Relaxed structures: GaAlAs2

Biaxial strain was applied to GaAlAs2 in the (0001) plane. Positive strain is tensile. The atoms and the rest of the lattice relaxed, so that the only stress is the imposed one.

GaAlAs2 (P3m1), relaxed in r2SCAN (VASP):
{"group": "P3m1", "cell": {"a": 4.0, "c": 13.172}, "sites": [["Al", "1a", 0, 0, 0.2501], ["Al", "1c", "2/3", "1/3", 0.5001], ["As", "1a", 0, 0, 0.4374], ["As", "1a", 0, 0, 0.9378], ["As", "1c", "2/3", "1/3", 0.1877], ["As", "1c", "2/3", "1/3", 0.6874], ["Ga", "1a", 0, 0, 0.751], ["Ga", "1c", "2/3", "1/3", 0.0006]]}

GaAlAs2 (P3m1), relaxed in LAK (VASP):
{"group": "P3m1", "cell": {"a": 4.052, "c": 13.359}, "sites": [["Al", "1a", 0, 0, 0.2509], ["Al", "1c", "2/3", "1/3", 0.4998], ["As", "1a", 0, 0, 0.4376], ["As", "1a", 0, 0, 0.9375], ["As", "1c", "2/3", "1/3", 0.1888], ["As", "1c", "2/3", "1/3", 0.6863], ["Ga", "1a", 0, 0, 0.7502], ["Ga", "1c", "2/3", "1/3", 0.0008]]}

GaAlAs2 (P3m1), +1.2% biaxial strain in the (0001) plane, relaxed in r2SCAN (VASP):
{"group": "P3m1", "cell": {"a": 4.048, "c": 13.114}, "sites": [["Al", "1a", 0, 0, 0.2496], ["Al", "1c", "2/3", "1/3", 0.4994], ["As", "1a", 0, 0, 0.4379], ["As", "1a", 0, 0, 0.9383], ["As", "1c", "2/3", "1/3", 0.1884], ["As", "1c", "2/3", "1/3", 0.6877], ["Ga", "1a", 0, 0, 0.7504], ["Ga", "1c", "2/3", "1/3", 0.0002]]}

GaAlAs2 (P3m1), +1.2% biaxial strain in the (0001) plane, relaxed in PBE (VASP):
{"group": "P3m1", "cell": {"a": 4.097, "c": 13.258}, "sites": [["Al", "1a", 0, 0, 0.25], ["Al", "1c", "2/3", "1/3", 0.499], ["As", "1a", 0, 0, 0.438], ["As", "1a", 0, 0, 0.9383], ["As", "1c", "2/3", "1/3", 0.1893], ["As", "1c", "2/3", "1/3", 0.6871], ["Ga", "1a", 0, 0, 0.7497], ["Ga", "1c", "2/3", "1/3", 0.0006]]}

GaAlAs2 (P3m1), +1.2% biaxial strain in the (0001) plane, relaxed in LAK (VASP):
{"group": "P3m1", "cell": {"a": 4.101, "c": 13.309}, "sites": [["Al", "1a", 0, 0, 0.2503], ["Al", "1c", "2/3", "1/3", 0.4992], ["As", "1a", 0, 0, 0.438], ["As", "1a", 0, 0, 0.9381], ["As", "1c", "2/3", "1/3", 0.1893], ["As", "1c", "2/3", "1/3", 0.6867], ["Ga", "1a", 0, 0, 0.75], ["Ga", "1c", "2/3", "1/3", 0.0005]]}

GaAlAs2 (P3m1), +2.4% biaxial strain in the (0001) plane, relaxed in r2SCAN (VASP):
{"group": "P3m1", "cell": {"a": 4.096, "c": 13.057}, "sites": [["Al", "1a", 0, 0, 0.2492], ["Al", "1c", "2/3", "1/3", 0.4988], ["As", "1a", 0, 0, 0.4385], ["As", "1a", 0, 0, 0.9387], ["As", "1c", "2/3", "1/3", 0.1892], ["As", "1c", "2/3", "1/3", 0.6881], ["Ga", "1a", 0, 0, 0.7496], ["Ga", "1c", "2/3", "1/3", 0.9998]]}

GaAlAs2 (P3m1), +2.4% biaxial strain in the (0001) plane, relaxed in PBE (VASP):
{"group": "P3m1", "cell": {"a": 4.146, "c": 13.201}, "sites": [["Al", "1a", 0, 0, 0.2496], ["Al", "1c", "2/3", "1/3", 0.4984], ["As", "1a", 0, 0, 0.4386], ["As", "1a", 0, 0, 0.9387], ["As", "1c", "2/3", "1/3", 0.19], ["As", "1c", "2/3", "1/3", 0.6874], ["Ga", "1a", 0, 0, 0.7491], ["Ga", "1c", "2/3", "1/3", 0.0002]]}

GaAlAs2 (P3m1), +2.4% biaxial strain in the (0001) plane, relaxed in LAK (VASP):
{"group": "P3m1", "cell": {"a": 4.149, "c": 13.262}, "sites": [["Al", "1a", 0, 0, 0.2497], ["Al", "1c", "2/3", "1/3", 0.4985], ["As", "1a", 0, 0, 0.4381], ["As", "1a", 0, 0, 0.9387], ["As", "1c", "2/3", "1/3", 0.1898], ["As", "1c", "2/3", "1/3", 0.687], ["Ga", "1a", 0, 0, 0.7498], ["Ga", "1c", "2/3", "1/3", 0.0004]]}

GaAlAs2 (P3m1), +3.6% biaxial strain in the (0001) plane, relaxed in r2SCAN (VASP):
{"group": "P3m1", "cell": {"a": 4.144, "c": 13.005}, "sites": [["Al", "1a", 0, 0, 0.2489], ["Al", "1c", "2/3", "1/3", 0.4983], ["As", "1a", 0, 0, 0.439], ["As", "1a", 0, 0, 0.9391], ["As", "1c", "2/3", "1/3", 0.1899], ["As", "1c", "2/3", "1/3", 0.6883], ["Ga", "1a", 0, 0, 0.749], ["Ga", "1c", "2/3", "1/3", 0.9996]]}

GaAlAs2 (P3m1), +3.6% biaxial strain in the (0001) plane, relaxed in PBE (VASP):
{"group": "P3m1", "cell": {"a": 4.195, "c": 13.147}, "sites": [["Al", "1a", 0, 0, 0.2492], ["Al", "1c", "2/3", "1/3", 0.4978], ["As", "1a", 0, 0, 0.4391], ["As", "1a", 0, 0, 0.9392], ["As", "1c", "2/3", "1/3", 0.1906], ["As", "1c", "2/3", "1/3", 0.6878], ["Ga", "1a", 0, 0, 0.7486], ["Ga", "1c", "2/3", "1/3", 0.9998]]}

GaAlAs2 (P3m1), +3.6% biaxial strain in the (0001) plane, relaxed in LAK (VASP):
{"group": "P3m1", "cell": {"a": 4.198, "c": 13.214}, "sites": [["Al", "1a", 0, 0, 0.25], ["Al", "1c", "2/3", "1/3", 0.4981], ["As", "1a", 0, 0, 0.439], ["As", "1a", 0, 0, 0.9386], ["As", "1c", "2/3", "1/3", 0.191], ["As", "1c", "2/3", "1/3", 0.6868], ["Ga", "1a", 0, 0, 0.7478], ["Ga", "1c", "2/3", "1/3", 0.0006]]}

GaAlAs2 (P3m1), +3.6% biaxial strain in the (0001) plane, other dimensions held, relaxed in r2SCAN (VASP):
{"group": "P3m1", "cell": {"a": 4.144, "c": 13.173}, "sites": [["Al", "1a", 0, 0, 0.2493], ["Al", "1c", "2/3", "1/3", 0.4988], ["As", "1a", 0, 0, 0.4385], ["As", "1a", 0, 0, 0.9387], ["As", "1c", "2/3", "1/3", 0.1893], ["As", "1c", "2/3", "1/3", 0.688], ["Ga", "1a", 0, 0, 0.7496], ["Ga", "1c", "2/3", "1/3", 0.9999]]}

GaAlAs2 (P3m1), +3.6% biaxial strain in the (0001) plane, other dimensions held, relaxed in PBE (VASP):
{"group": "P3m1", "cell": {"a": 4.195, "c": 13.32}, "sites": [["Al", "1a", 0, 0, 0.2496], ["Al", "1c", "2/3", "1/3", 0.4984], ["As", "1a", 0, 0, 0.4386], ["As", "1a", 0, 0, 0.9387], ["As", "1c", "2/3", "1/3", 0.1901], ["As", "1c", "2/3", "1/3", 0.6873], ["Ga", "1a", 0, 0, 0.749], ["Ga", "1c", "2/3", "1/3", 0.0002]]}

GaAlAs2 (P3m1), +3.6% biaxial strain in the (0001) plane, other dimensions held, relaxed in LAK (VASP):
{"group": "P3m1", "cell": {"a": 4.198, "c": 13.357}, "sites": [["Al", "1a", 0, 0, 0.2499], ["Al", "1c", "2/3", "1/3", 0.4985], ["As", "1a", 0, 0, 0.4384], ["As", "1a", 0, 0, 0.9385], ["As", "1c", "2/3", "1/3", 0.1902], ["As", "1c", "2/3", "1/3", 0.6868], ["Ga", "1a", 0, 0, 0.7491], ["Ga", "1c", "2/3", "1/3", 0.0006]]}
